Relaxed structures: MoSiC2

The amount of B in MoSiC2 was varied, by putting it in place of one C atom in cells of 32, 16 and 8 atoms. In each cell the atoms and the lattice relaxed.

B substituting for C in MoSiC2 (P-4m2), 6.25% B, relaxed in r2SCAN (VASP):
{"group": "Fmm2", "cell": {"a": 12.443, "b": 12.704, "c": 9.593}, "sites": [["B", "4a", 0, 0, 0.7508], ["C", "4a", 0, 0, 0.2233], ["C", "8b", 0.25, 0.25, 0.2392], ["C", "8c", 0, 0.2443, 0.2325], ["C", "8d", 0.2411, 0, 0.238], ["C", "16e", 0.1264, 0.1256, 0.0077], ["C", "16e", 0.1271, 0.1291, 0.511], ["Mo", "8d", 0.1065, 0, 0.3893], ["Mo", "8d", 0.1368, 0, 0.8764], ["Mo", "16e", 0.1216, 0.2494, 0.8767], ["Si", "8c", 0, 0.1226, 0.1178], ["Si", "8c", 0, 0.1304, 0.6242], ["Si", "16e", 0.2487, 0.1243, 0.1274]]}

B substituting for C in MoSiC2 (P-4m2), 6.25% B, relaxed in PBEsol (VASP):
{"group": "Fmm2", "cell": {"a": 12.446, "b": 12.619, "c": 9.547}, "sites": [["B", "4a", 0, 0, 0.7536], ["C", "4a", 0, 0, 0.2354], ["C", "8b", 0.25, 0.25, 0.2384], ["C", "8c", 0, 0.2444, 0.2374], ["C", "8d", 0.2446, 0, 0.2349], ["C", "16e", 0.1248, 0.1274, 0.0079], ["C", "16e", 0.1251, 0.1265, 0.5099], ["Mo", "8d", 0.1224, 0, 0.3806], ["Mo", "8d", 0.1365, 0, 0.8804], ["Mo", "16e", 0.124, 0.2489, 0.3752], ["Si", "8c", 0, 0.1221, 0.122], ["Si", "8c", 0, 0.13, 0.6275], ["Si", "16e", 0.2492, 0.1246, 0.1242]]}

B substituting for C in MoSiC2 (P-4m2), 12.5% B, relaxed in r2SCAN (VASP):
16
Lattice="6.3695 0 0 0 -6.235 0 -3.1847 -3.1175 -4.8076" pbc="T T T"
Si 0.016 -3.117 -4.758
Si 3.169 -3.117 -4.758
C 0.064 -7.782 -3.693
C 3.12 -7.782 -3.693
C 0.064 -4.688 -3.693
C 3.12 -4.688 -3.693
Mo -1.592 -7.599 -2.52
Mo -1.592 -4.871 -2.52
Mo 1.592 -4.657 -2.371
Mo 1.592 -1.578 -2.371
B 4.777 -3.117 -1.297
C 1.592 -6.235 -1.026
C 4.777 -6.235 -0.987
C 1.592 -3.117 -1.038
Si -0.003 -3.117 -0.022
Si 3.187 -3.117 -0.022

B substituting for C in MoSiC2 (P-4m2), 12.5% B, relaxed in PBEsol (VASP):
16
Lattice="6.3325 0 0 0 -6.2268 0 -3.1662 -3.1134 -4.7878" pbc="T T T"
Si 0.016 -3.113 -4.739
Si 3.15 -3.113 -4.739
C 0.066 -7.772 -3.671
C 3.1 -7.772 -3.671
C 0.066 -4.682 -3.671
C 3.1 -4.682 -3.671
Mo -1.583 -7.603 -2.505
Mo -1.583 -4.851 -2.505
Mo 1.583 -4.663 -2.353
Mo 1.583 -1.564 -2.353
B 4.749 -3.113 -1.3
C 1.583 -3.113 -1.055
C 1.583 -6.227 -1.027
C 4.749 -6.227 -1.002
Si 0 -3.113 -0.02
Si 3.166 -3.113 -0.02

B substituting for C in MoSiC2 (P-4m2), 25% B, relaxed in r2SCAN (VASP):
8
Lattice="-3.28 3.1232 0 -3.28 -3.1232 0 3.28 0 4.759" pbc="T T T"
Si -6.524 0 0.02
Si -3.316 0 0.02
C -3.28 -1.562 1.13
C -3.28 1.562 1.13
Mo -1.64 -1.415 2.308
Mo -1.64 1.415 2.308
B 1.64 0 3.583
C -1.64 0 3.779

B substituting for C in MoSiC2 (P-4m2), 25% B, relaxed in PBEsol (VASP):
8
Lattice="-3.249 3.1269 0 -3.249 -3.1269 0 3.249 0 4.7415" pbc="T T T"
Si -6.462 0 0.018
Si -3.285 0 0.018
C -3.249 -1.563 1.131
C -3.249 1.563 1.131
Mo -1.625 -1.45 2.314
Mo -1.625 1.45 2.314
B 1.625 0 3.572
C -1.625 0 3.727

B substituting for C in MoSiC2 (P-4m2), 25% B, relaxed in PBE (Quantum ESPRESSO):
8
Lattice="-3.273 3.1459 0 -3.273 -3.1459 0 3.273 0 4.768" pbc="T T T"
Si -6.509 0 0.017
Si -3.31 0 0.017
C -3.273 -1.573 1.135
C -3.273 1.573 1.135
Mo -1.637 -1.46 2.325
Mo -1.637 1.46 2.325
B 1.636 0 3.598
C -1.637 0 3.75
